Relaxed structures: PdNiSi2

Superlattices of PdNiSi2 and PdCoSi2 were built with (100) interfaces. Each has n planes of Ni and then n of Co, and n was varied. Indices refer to the conventional cell of the ordered crystal (Pmmn). On the tetragonal axes of the simpler crystal in which Ni and Pd aren't told apart, (100) is of the type {100}. Each stands free: its atoms and lattice relaxed, so the two kinds of layer share one in-plane lattice. The two pure crystals are given unstrained, in the same structure.

PdNiSi2 (Pmmn), relaxed in PBEsol (VASP):
{"group": "Pmmn", "origin": 2, "cell": {"a": 3.194, "b": 3.283, "c": 9.699}, "sites": [["Ni", "2a", 0.25, 0.25, 0.6628], ["Pd", "2a", 0.25, 0.25, 0.1766], ["Si", "2a", 0.25, 0.25, 0.427], ["Si", "2a", 0.25, 0.25, 0.9179]]}

PdNiSi2 (Pmmn), relaxed in optB88-vdW (SIESTA):
{"group": "Pmmn", "origin": 2, "cell": {"a": 3.285, "b": 3.335, "c": 9.86}, "sites": [["Ni", "2a", 0.25, 0.25, 0.6609], ["Pd", "2a", 0.25, 0.25, 0.1758], ["Si", "2a", 0.25, 0.25, 0.4261], ["Si", "2a", 0.25, 0.25, 0.9163]]}

Pd2CoNiSi4 (P4mm), 1 + 1 superlattice, relaxed in optB88-vdW (SIESTA):
{"group": "P4mm", "cell": {"a": 3.292, "c": 9.857}, "sites": [["Co", "1a", 0, 0, 0.6585], ["Ni", "1b", 0.5, 0.5, 0.337], ["Pd", "1a", 0, 0, 0.1756], ["Pd", "1b", 0.5, 0.5, 0.8283], ["Si", "1a", 0, 0, 0.4285], ["Si", "1a", 0, 0, 0.9135], ["Si", "1b", 0.5, 0.5, 0.0833], ["Si", "1b", 0.5, 0.5, 0.5755]]}

Pd2CoNiSi4 (P21/m), 2 + 2 superlattice, relaxed in optB88-vdW (SIESTA):
{"group": "P2_1/m", "cell": {"a": 6.585, "b": 3.297, "c": 9.844, "beta": 90.03}, "sites": [["Co", "2e", 0.3756, 0.25, 0.3388], ["Ni", "2e", 0.1253, 0.75, 0.6602], ["Pd", "2e", 0.1191, 0.75, 0.1746], ["Pd", "2e", 0.3695, 0.25, 0.8275], ["Si", "2e", 0.1254, 0.75, 0.9184], ["Si", "2e", 0.1357, 0.75, 0.4262], ["Si", "2e", 0.3747, 0.25, 0.0884], ["Si", "2e", 0.3854, 0.25, 0.5739]]}

PdCoSi2 (Pmmn), spin-polarized, relaxed in optB88-vdW (SIESTA):
{"group": "Pmmn", "origin": 2, "cell": {"a": 3.148, "b": 3.404, "c": 9.893}, "sites": [["Co", "2a", 0.25, 0.25, 0.6605], ["Pd", "2a", 0.25, 0.25, 0.1719], ["Si", "2a", 0.25, 0.25, 0.427], ["Si", "2a", 0.25, 0.25, 0.9145]]}
